Computed properties of In2Ga4AlAsSb6 (Cm)

This crystal was built from Ga6AlAsSb6 (Imm2; itself made from GaSb by substitution) by replacing 33.3% of the Ga by In in an ordered pattern.

Method
We optimised the atoms and lattice with plane-wave r2SCAN in our DFT code, keeping the symmetry. We then ran the hybrid HSE06 (VASP) on the result. For comparison we relaxed it with PBEsol (our DFT code).

Computing times, on virtual CPUs of a shared AMD EPYC server
Method | k-points | One run
r2SCAN (our DFT code) | 5×5×5 | 2.2 min on 2 CPUs
PBEsol (our DFT code) | 5×5×5 | 3.1 min on 1 CPU
HLE17 (VASP) | 5×5×5 | not given
HSE06 (VASP) | 3×3×3 | not given
HISS (our DFT code) | 4×4×4 | 3.1 min on 6 CPUs
One run is the wall time to compute the 14-atom cell from scratch, at fixed geometry with those k-points, plus any analysis of its bands, orbitals and charges, which differs between methods. Semilocal runs correct the energies, forces and stresses of HISS (our DFT code) for a coarse k-mesh, and a single run's time leaves them out.

Spin-orbit coupling is left out of the properties listed below, though the crystal holds Sb.

Structure
The crystal is monoclinic, Cm (No. 8), with a = 31.298 Å, b = 4.377 Å, c = 6.179 Å, β = 101.4°. Its sites are Al 2a (0.0028, 0, 0.974); In 2a (0.7130, 0, 0.718), 2a (0.4332, 0, 0.438); Ga 2a (0.1392, 0, 0.145), 2a (0.5667, 0, 0.574), 2a (0.8578, 0, 0.862), 2a (0.2871, 0, 0.290); As 2a (0.5036, 0, 0.762); Sb 2a (0.2133, 0, 0.440), 2a (0.6369, 0, 0.897), 2a (0.0688, 0, 0.327), 2a (0.9321, 0, 0.155), 2a (0.3563, 0, 0.617), 2a (0.7890, 0, 0.050).

Stability
At 0 K, r2SCAN finds no imaginary vibration at the zone centre. Its r2SCAN energy of mixing from Ga6AlAsSb6 and In6AlAsSb6 in the Imm2 structure is +7 meV/atom.

Properties
Property | r2SCAN | HSE06 | PBEsol
Band gap (eV) | 0.33 | 0.65 | 0.00
Formation energy (eV/atom) | −0.254 | n/a | −0.119
Volume per atom (Å³) | 29.64 | n/a | 29.31
Bulk modulus (GPa) | n/a | n/a | 51

In r2SCAN the valence edge is mainly Sb p; the conduction edge is mainly Ga s and Sb s. The hybrid HISS in our DFT code disagrees on the band gap, giving 1.05 eV. Local-orbital PBEsol in the program CP2K has no result, as it failed a test of convergence.